Relaxed structures: Li3Ag

Biaxial strain was applied to Li3Ag in the (001) plane. Positive strain is tensile. The atoms and the rest of the lattice relaxed, so that the only stress is the imposed one.

Li3Ag (Fm-3m), relaxed in PBEsol (VASP):
{"group": "Fm-3m", "cell": {"a": 6.368}, "sites": [["Ag", "4a", 0, 0, 0], ["Li", "4b", 0, 0, 0.5], ["Li", "8c", 0.25, 0.25, 0.25]]}

Li3Ag (Fm-3m), relaxed in PBE+D3(BJ) (Quantum ESPRESSO):
{"group": "Fm-3m", "cell": {"a": 6.237}, "sites": [["Ag", "4a", 0, 0, 0], ["Li", "4b", 0, 0, 0.5], ["Li", "8c", 0.25, 0.25, 0.25]]}

Li3Ag (Fm-3m), relaxed in BLYP (SIESTA):
{"group": "Fm-3m", "cell": {"a": 6.469}, "sites": [["Ag", "4a", 0, 0, 0], ["Li", "4b", 0, 0, 0.5], ["Li", "8c", 0.25, 0.25, 0.25]]}

Li3Ag (Fm-3m), +0.8% biaxial strain in the (001) plane, relaxed in PBEsol (VASP):
{"group": "I4/mmm", "cell": {"a": 4.539, "c": 6.287}, "sites": [["Ag", "2a", 0, 0, 0], ["Li", "2b", 0, 0, 0.5], ["Li", "4d", 0, 0.5, 0.25]]}

Li3Ag (Fm-3m), +0.8% biaxial strain in the (001) plane, relaxed in PBE+D3(BJ) (Quantum ESPRESSO):
{"group": "I4/mmm", "cell": {"a": 4.446, "c": 6.152}, "sites": [["Ag", "2a", 0, 0, 0], ["Li", "2b", 0, 0, 0.5], ["Li", "4d", 0, 0.5, 0.25]]}

Li3Ag (Fm-3m), +0.8% biaxial strain in the (001) plane, relaxed in r2SCAN (GPAW):
{"group": "I4/mmm", "cell": {"a": 4.603, "c": 6.373}, "sites": [["Ag", "2a", 0, 0, 0], ["Li", "2b", 0, 0, 0.5], ["Li", "4d", 0, 0.5, 0.25]]}

Li3Ag (Fm-3m), +0.8% biaxial strain in the (001) plane, relaxed in BLYP (SIESTA):
{"group": "I4/mmm", "cell": {"a": 4.611, "c": 6.377}, "sites": [["Ag", "2a", 0, 0, 0], ["Li", "2b", 0, 0, 0.5], ["Li", "4d", 0, 0.5, 0.25]]}

Li3Ag (Fm-3m), +1.6% biaxial strain in the (001) plane, relaxed in PBEsol (VASP):
{"group": "I4/mmm", "cell": {"a": 4.575, "c": 6.205}, "sites": [["Ag", "2a", 0, 0, 0], ["Li", "2b", 0, 0, 0.5], ["Li", "4d", 0, 0.5, 0.25]]}

Li3Ag (Fm-3m), +1.6% biaxial strain in the (001) plane, relaxed in PBE+D3(BJ) (Quantum ESPRESSO):
{"group": "I4/mmm", "cell": {"a": 4.481, "c": 6.067}, "sites": [["Ag", "2a", 0, 0, 0], ["Li", "2b", 0, 0, 0.5], ["Li", "4d", 0, 0.5, 0.25]]}

Li3Ag (Fm-3m), +1.6% biaxial strain in the (001) plane, relaxed in r2SCAN (GPAW):
{"group": "I4/mmm", "cell": {"a": 4.639, "c": 6.293}, "sites": [["Ag", "2a", 0, 0, 0], ["Li", "2b", 0, 0, 0.5], ["Li", "4d", 0, 0.5, 0.25]]}

Li3Ag (Fm-3m), +1.6% biaxial strain in the (001) plane, relaxed in BLYP (SIESTA):
{"group": "I4/mmm", "cell": {"a": 4.648, "c": 6.322}, "sites": [["Ag", "2a", 0, 0, 0], ["Li", "2b", 0, 0, 0.5], ["Li", "4d", 0, 0.5, 0.25]]}

Li3Ag (Fm-3m), +2.4% biaxial strain in the (001) plane, relaxed in PBEsol (VASP):
{"group": "I4/mmm", "cell": {"a": 4.611, "c": 6.112}, "sites": [["Ag", "2a", 0, 0, 0], ["Li", "2b", 0, 0, 0.5], ["Li", "4d", 0, 0.5, 0.25]]}

Li3Ag (Fm-3m), +2.4% biaxial strain in the (001) plane, relaxed in PBE+D3(BJ) (Quantum ESPRESSO):
{"group": "I4/mmm", "cell": {"a": 4.516, "c": 5.982}, "sites": [["Ag", "2a", 0, 0, 0], ["Li", "2b", 0, 0, 0.5], ["Li", "4d", 0, 0.5, 0.25]]}

Li3Ag (Fm-3m), +2.4% biaxial strain in the (001) plane, relaxed in r2SCAN (GPAW):
{"group": "I4/mmm", "cell": {"a": 4.676, "c": 6.205}, "sites": [["Ag", "2a", 0, 0, 0], ["Li", "2b", 0, 0, 0.5], ["Li", "4d", 0, 0.5, 0.25]]}

Li3Ag (Fm-3m), +2.4% biaxial strain in the (001) plane, relaxed in BLYP (SIESTA):
{"group": "I4/mmm", "cell": {"a": 4.684, "c": 6.238}, "sites": [["Ag", "2a", 0, 0, 0], ["Li", "2b", 0, 0, 0.5], ["Li", "4d", 0, 0.5, 0.25]]}

Li3Ag (Fm-3m), +2.4% biaxial strain in the (001) plane, other dimensions held, relaxed in PBEsol (VASP):
{"group": "I4/mmm", "cell": {"a": 4.611, "c": 6.368}, "sites": [["Ag", "2a", 0, 0, 0], ["Li", "2b", 0, 0, 0.5], ["Li", "4d", 0, 0.5, 0.25]]}

Li3Ag (Fm-3m), +2.4% biaxial strain in the (001) plane, other dimensions held, relaxed in PBE+D3(BJ) (Quantum ESPRESSO):
{"group": "I4/mmm", "cell": {"a": 4.516, "c": 6.237}, "sites": [["Ag", "2a", 0, 0, 0], ["Li", "2b", 0, 0, 0.5], ["Li", "4d", 0, 0.5, 0.25]]}

Li3Ag (Fm-3m), +2.4% biaxial strain in the (001) plane, other dimensions held, relaxed in r2SCAN (GPAW):
{"group": "I4/mmm", "cell": {"a": 4.676, "c": 6.458}, "sites": [["Ag", "2a", 0, 0, 0], ["Li", "2b", 0, 0, 0.5], ["Li", "4d", 0, 0.5, 0.25]]}

Li3Ag (Fm-3m), +2.4% biaxial strain in the (001) plane, other dimensions held, relaxed in BLYP (SIESTA):
{"group": "I4/mmm", "cell": {"a": 4.684, "c": 6.469}, "sites": [["Ag", "2a", 0, 0, 0], ["Li", "2b", 0, 0, 0.5], ["Li", "4d", 0, 0.5, 0.25]]}
